Crystal record: Mg4Cu4Sn3Sb (P-43m)

Mg4Cu4Sn3Sb was derived from MgCuSn (F-43m) by replacing 25% of the Sn by Sb in an ordered pattern.

We optimised the atoms and lattice with plane-wave PBEsol in VASP, keeping the symmetry. For comparison we relaxed it with the machine-learned potential PET-OMAD-S.

Computing times, on virtual CPUs of a shared Intel Xeon server
Method | k-points | One run
PBEsol (VASP) | 5×5×5 | 1.7 min on 1 CPU
PET-OMAD-S | n/a | under 1 s on 1 CPU
One run is the wall time to compute the 12-atom cell from scratch, at fixed geometry with those k-points, plus any analysis of its bands, orbitals and charges, which differs between methods.

The thermal expansion is from quasi-harmonic theory to first order, for the perfect crystal. Against 85 measured crystals, PBEsol's mean coefficient was typically 8% off in insulators and 12% in metals, mostly too low, and one time in ten a quarter off or more. The phonons were computed in supercells, with k-meshes of their own and a smearing of 0.3 eV. The learned potential's expansion is only a rough guide: typically 10% off PBEsol's, and at times a third or more. A metal's electrons add a small part, which the learned potential leaves out. The heat capacity is that of harmonic phonons and any free electrons at the static lattice, with the work of expansion. Against 97 measured crystals, PBEsol's heat capacity was typically 1.5% off, and one time in ten 5% or more.

Property | PBEsol | PET-OMAD-S
Formation energy (eV/atom) | −0.232 | −0.223
Volume per atom (Å³) | 19.39 | 19.37
Mean linear thermal expansion coefficient at 300 K (10⁻⁶/K) | 15.6 | 17.3
Heat capacity at constant pressure at 300 K (J/(K·mol of atoms)) | 24.4 | 24.3

It has no band gap in PBEsol.

At 0 K, PBEsol finds no imaginary vibration at the zone centre.

{"space_group": "P-43m (No. 215)", "abc_angstrom": [6.151, 6.151, 6.151], "angles": [90, 90, 90], "sites": [["Mg", "1a", 0, 0, 0], ["Mg", "3c", 0, 0.5, 0.5], ["Cu", "4e", 0.2503, 0.2503, 0.7497], ["Sb", "1b", 0.5, 0.5, 0.5], ["Sn", "3d", 0, 0, 0.5]]}